Relaxed structures: Ba2AgAuIn

The Au and Ag atoms of Ba2AgAuIn were arranged in different patterns on the sites that they share. All patterns used one cell of 10 atoms with 4 of these sites, and the atoms and the lattice relaxed.

Ba2AgAuIn (Pmmm), relaxed in r2SCAN (VASP):
{"group": "Pmmm", "cell": {"a": 4.828, "b": 6.55, "c": 9.883}, "sites": [["Ag", "2p", 0.5, 0.2281, 0.5], ["Au", "2m", 0, 0.2746, 0], ["Ba", "2q", 0, 0, 0.2924], ["Ba", "2t", 0.5, 0.5, 0.1972], ["In", "1b", 0.5, 0, 0], ["In", "1g", 0, 0.5, 0.5]]}

Ba2AgAuIn (Pmmm), relaxed in PBEsol (GPAW):
{"group": "Pmmm", "cell": {"a": 4.762, "b": 6.364, "c": 9.849}, "sites": [["Ag", "2p", 0.5, 0.2305, 0.5], ["Au", "2m", 0, 0.2716, 0], ["Ba", "2q", 0, 0, 0.2943], ["Ba", "2t", 0.5, 0.5, 0.1966], ["In", "1b", 0.5, 0, 0], ["In", "1g", 0, 0.5, 0.5]]}

Ba2AgAuIn (Pmmn), relaxed in r2SCAN (VASP):
{"group": "Pmmn", "origin": 2, "cell": {"a": 4.833, "b": 9.86, "c": 6.536}, "sites": [["Ag", "2a", 0.25, 0.25, 0.9763], ["Au", "2a", 0.25, 0.25, 0.5258], ["Ba", "4e", 0.25, 0.5477, 0.2571], ["In", "2b", 0.25, 0.75, 0.7549]]}

Ba2AgAuIn (Pmmn), relaxed in PBEsol (GPAW):
{"group": "Pmmn", "origin": 2, "cell": {"a": 4.764, "b": 9.842, "c": 6.348}, "sites": [["Ag", "2a", 0.25, 0.25, 0.9794], ["Au", "2a", 0.25, 0.25, 0.5217], ["Ba", "4e", 0.25, 0.5491, 0.2557], ["In", "2b", 0.25, 0.75, 0.7534]]}

Ba2AgAuIn (Imm2), relaxed in r2SCAN (VASP):
{"group": "Imm2", "cell": {"a": 4.825, "b": 9.89, "c": 6.525}, "sites": [["Ag", "2a", 0, 0, 0.7291], ["Au", "2a", 0, 0, 0.2777], ["Ba", "4d", 0, 0.298, 0.9991], ["In", "2b", 0, 0.5, 0.501]]}

Ba2AgAuIn (Imm2), relaxed in PBEsol (GPAW):
{"group": "Imm2", "cell": {"a": 4.758, "b": 9.856, "c": 6.345}, "sites": [["Ag", "2a", 0, 0, 0.7319], ["Au", "2a", 0, 0, 0.2741], ["Ba", "4d", 0, 0.2993, 0.9996], ["In", "2b", 0, 0.5, 0.5007]]}
